Relaxed structures: SnNbS2Se2

In SnNbS2Se2, every Nb atom was replaced by Ti, Zr, Ta or W. Each began in the structure of SnNbS2Se2, and the atoms and the lattice relaxed within its symmetry.

SnNbS2Se2 (P3m1), unstable to distortion according to a learned potential, relaxed in optB88-vdW (CP2K):
{"group": "P3m1", "cell": {"a": 3.589, "c": 12.372}, "sites": [["Nb", "1b", "1/3", "2/3", 0.2583], ["S", "1a", 0, 0, 0.3754], ["S", "1b", "1/3", "2/3", 0.8859], ["Se", "1a", 0, 0, 0.1208], ["Se", "1b", "1/3", "2/3", 0.6055], ["Sn", "1a", 0, 0, 0.7542]]}

SnTiS2Se2 (P3m1), unstable to distortion according to a learned potential, relaxed in PBE+D3(BJ) (GPAW):
{"group": "P3m1", "cell": {"a": 3.538, "c": 11.728}, "sites": [["S", "1a", 0, 0, 0.3734], ["S", "1b", "1/3", "2/3", 0.8931], ["Se", "1a", 0, 0, 0.1177], ["Se", "1b", "1/3", "2/3", 0.6029], ["Sn", "1a", 0, 0, 0.7559], ["Ti", "1b", "1/3", "2/3", 0.2571]]}

SnTiS2Se2 (P3m1), unstable to distortion according to a learned potential, relaxed in optB88-vdW (CP2K):
{"group": "P3m1", "cell": {"a": 3.617, "c": 12.126}, "sites": [["S", "1a", 0, 0, 0.3685], ["S", "1b", "1/3", "2/3", 0.8913], ["Se", "1a", 0, 0, 0.1205], ["Se", "1b", "1/3", "2/3", 0.6066], ["Sn", "1a", 0, 0, 0.7565], ["Ti", "1b", "1/3", "2/3", 0.2565]]}

SnZrS2Se2 (P3m1), unstable to distortion according to a learned potential, relaxed in PBE+D3(BJ) (GPAW) (doubtful):
{"group": "P3m1", "cell": {"a": 3.637, "c": 11.993}, "sites": [["S", "1a", 0, 0, 0.3804], ["S", "1b", "1/3", "2/3", 0.8875], ["Se", "1a", 0, 0, 0.1127], ["Se", "1b", "1/3", "2/3", 0.6082], ["Sn", "1a", 0, 0, 0.7546], ["Zr", "1b", "1/3", "2/3", 0.2566]]}

SnZrS2Se2 (P3m1), unstable to distortion according to a learned potential, relaxed in optB88-vdW (CP2K):
{"group": "P3m1", "cell": {"a": 3.71, "c": 12.396}, "sites": [["S", "1a", 0, 0, 0.3761], ["S", "1b", "1/3", "2/3", 0.8863], ["Se", "1a", 0, 0, 0.1156], ["Se", "1b", "1/3", "2/3", 0.6109], ["Sn", "1a", 0, 0, 0.7554], ["Zr", "1b", "1/3", "2/3", 0.2557]]}

SnTaS2Se2 (P3m1), unstable to distortion according to a learned potential, relaxed in optB88-vdW (CP2K):
{"group": "P3m1", "cell": {"a": 3.567, "c": 12.509}, "sites": [["S", "1a", 0, 0, 0.3738], ["S", "1b", "1/3", "2/3", 0.8847], ["Se", "1a", 0, 0, 0.1223], ["Se", "1b", "1/3", "2/3", 0.6072], ["Sn", "1a", 0, 0, 0.7543], ["Ta", "1b", "1/3", "2/3", 0.2576]]}

SnWS2Se2 (P3m1), relaxed in PBE+D3(BJ) (GPAW):
{"group": "P3m1", "cell": {"a": 3.422, "c": 12.299}, "sites": [["S", "1a", 0, 0, 0.3738], ["S", "1b", "1/3", "2/3", 0.8883], ["Se", "1a", 0, 0, 0.1202], ["Se", "1b", "1/3", "2/3", 0.6076], ["Sn", "1a", 0, 0, 0.7557], ["W", "1b", "1/3", "2/3", 0.2544]]}

SnWS2Se2 (P3m1), relaxed in optB88-vdW (CP2K):
{"group": "P3m1", "cell": {"a": 3.485, "c": 12.766}, "sites": [["S", "1a", 0, 0, 0.3687], ["S", "1b", "1/3", "2/3", 0.8866], ["Se", "1a", 0, 0, 0.124], ["Se", "1b", "1/3", "2/3", 0.6096], ["Sn", "1a", 0, 0, 0.7572], ["W", "1b", "1/3", "2/3", 0.2539]]}

SnTiS2Se2 (P3m1), held on the lattice of SnNbS2Se2, relaxed in PBE+D3(BJ) (GPAW):
{"group": "P3m1", "cell": {"a": 3.505, "c": 11.957}, "sites": [["S", "1a", 0, 0, 0.3724], ["S", "1b", "1/3", "2/3", 0.891], ["Se", "1a", 0, 0, 0.1188], ["Se", "1b", "1/3", "2/3", 0.6048], ["Sn", "1a", 0, 0, 0.7563], ["Ti", "1b", "1/3", "2/3", 0.2568]]}

SnTiS2Se2 (P3m1), held on the lattice of SnNbS2Se2, relaxed in optB88-vdW (CP2K):
{"group": "P3m1", "cell": {"a": 3.589, "c": 12.371}, "sites": [["S", "1a", 0, 0, 0.3671], ["S", "1b", "1/3", "2/3", 0.8891], ["Se", "1a", 0, 0, 0.1218], ["Se", "1b", "1/3", "2/3", 0.6088], ["Sn", "1a", 0, 0, 0.7571], ["Ti", "1b", "1/3", "2/3", 0.2562]]}
